Relaxed structures: Ba3ZrTi2O9

In Ba3ZrTi2O9, every Zr atom was replaced by Sn or Hf. Each began in the structure of Ba3ZrTi2O9, and the atoms and the lattice relaxed within its symmetry.

Ba3ZrTi2O9 (P4mm), unstable to distortion according to a learned potential, relaxed in PBEsol (GPAW):
{"group": "P4mm", "cell": {"a": 4.059, "c": 12.142}, "sites": [["Ba", "1b", 0.5, 0.5, 0.1925], ["Ba", "1b", 0.5, 0.5, 0.5172], ["Ba", "1b", 0.5, 0.5, 0.869], ["O", "1a", 0, 0, 0.1883], ["O", "1a", 0, 0, 0.5126], ["O", "1a", 0, 0, 0.8652], ["O", "2c", 0, 0.5, 0.0268], ["O", "2c", 0, 0.5, 0.3528], ["O", "2c", 0, 0.5, 0.6861], ["Ti", "1a", 0, 0, 0.0314], ["Ti", "1a", 0, 0, 0.3574], ["Zr", "1a", 0, 0, 0.6948]]}

Ba3SnTi2O9 (P4/mmm), unstable to distortion according to a learned potential, relaxed in PBEsol (GPAW):
{"group": "P4/mmm", "cell": {"a": 4.035, "c": 12.066}, "sites": [["Ba", "1c", 0.5, 0.5, 0], ["Ba", "2h", 0.5, 0.5, 0.3267], ["O", "1a", 0, 0, 0], ["O", "2e", 0, 0.5, 0.5], ["O", "2g", 0, 0, 0.3258], ["O", "4i", 0, 0.5, 0.1635], ["Sn", "1b", 0, 0, 0.5], ["Ti", "2g", 0, 0, 0.1637]]}

Ba3HfTi2O9 (P4mm), unstable to distortion according to a learned potential, relaxed in PBEsol (GPAW) (doubtful):
{"group": "P4mm", "cell": {"a": 4.062, "c": 12.073}, "sites": [["Ba", "1b", 0.5, 0.5, 0.1911], ["Ba", "1b", 0.5, 0.5, 0.516], ["Ba", "1b", 0.5, 0.5, 0.8664], ["Hf", "1a", 0, 0, 0.6915], ["O", "1a", 0, 0, 0.1902], ["O", "1a", 0, 0, 0.5147], ["O", "1a", 0, 0, 0.8659], ["O", "2c", 0, 0.5, 0.0273], ["O", "2c", 0, 0.5, 0.3537], ["O", "2c", 0, 0.5, 0.6895], ["Ti", "1a", 0, 0, 0.0284], ["Ti", "1a", 0, 0, 0.3548]]}
